Magnetic moments of Ba2Co2Al (C2)

The starting structure is that of Sr2Pd2Al (Fdd2), with Pd replaced by Co, and Sr replaced by Ba.

Method
VASP relaxed the atoms and the lattice in PBE, with PBE PAW potentials (Al, Co, Ba_sv_GW), a 520 eV cutoff, Gaussian smearing of 0.1 eV and 5×5×2 k-points along the computed cell's own vectors. The spins are collinear and spin–orbit coupling is left out, so no moment has an orbital part. An atom's moment is the part within a sphere round it, so the atoms' moments needn't add up to the cell's. In a test, such moments on V to Ni lay typically 0.2 to 0.4 μB from measured ordered moments. In a test, a search of spin orders like the one below ended with antiparallel spins for three in four known antiferromagnets, and with parallel ones for seven in eight ferromagnets.

Computing times, on virtual CPUs of a shared Intel Xeon server
Method | k-points | Work | Runs | Total CPU time
PBE (VASP) | 5×5×2 | 1 cell of 20 atoms, relaxed | 21 | 27 h
A total includes any relaxation, mostly from another method's geometry, and further runs for band edges, spin states, other properties or references, whose cells and meshes can differ.

A machine-learned potential finds that the relaxed structure, once disturbed, distorts and gains about 51 meV per atom or more. The PBE formation energy is against the pure elements, each relaxed by the same method, and has no fitted corrections. In a test on known compounds, such values lay typically 0.05 eV per atom from measured enthalpies, and over 0.18 in one case of ten.

Results
Property | Method and value
Net spin moment of the 20-atom cell | PBE gives 0.01 μB
Formation energy | PBE gives 0.170 eV/atom
Volume | PBE gives 25.39 Å³ per atom

In PBE the state given has antiparallel spins that cancel, and no gap or one of under 0.1 eV. Its spins started with sizes of 2.5 μB on Co. The cell was doubled to hold this order. The crystal was first relaxed from a start with parallel spins, and two other patterns of signs were then tried at that geometry. The lower lay 7 meV per atom of Co below the first state, so it was relaxed in its turn and is the one given. The first had no atom with a moment of 0.1 μB or more, with a net moment of 0.00 μB for this cell. So small a difference leaves the true order open. The relaxation kept the symmetry of the atoms and their starting spins. Any distortions of under 0.02 Å were then averaged out. The crystal started in the space group Fdd2 and ended in C2. That change may belong to this one state at 0 K, and need not be seen in a sample.

As the formation energy is positive, the crystal is unstable against its elements in this method.

Structure
The crystal is monoclinic (C2). Its 20-atom cell in fractional coordinates:
a, b, c = 6.032, 6.032, 15.72 Å; α, β, γ = 89.33°, 90.67°, 117.38°
Al 0.983 0.983 0
Al 0.9868 0.4868 0.25
Al 0.483 0.483 0.5
Al 0.4868 0.9868 0.75
Co 0.3779 0.6313 0.6298
Co 0.6313 0.3779 0.3702
Co 0.2548 0.3865 0.3624
Co 0.3865 0.2548 0.6376
Co 0.8779 0.1313 0.1298
Co 0.1313 0.8779 0.8702
Co 0.7548 0.8865 0.8624
Co 0.8865 0.7548 0.1376
Ba 0.8369 0.1853 0.5465
Ba 0.1853 0.8369 0.4535
Ba 0.1998 0.3712 0.8059
Ba 0.8712 0.6998 0.6941
Ba 0.3369 0.6853 0.0465
Ba 0.6853 0.3369 0.9535
Ba 0.6998 0.8712 0.3059
Ba 0.3712 0.1998 0.1941

Spin moments in μB, in the same order of atoms:
PBE: 0.02 0.00 −0.02 0.00 0.83 0.83 0.87 0.87 −0.83 −0.83 −0.87 −0.87 −0.03 −0.03 0.01 −0.01 0.03 0.03 −0.01 0.01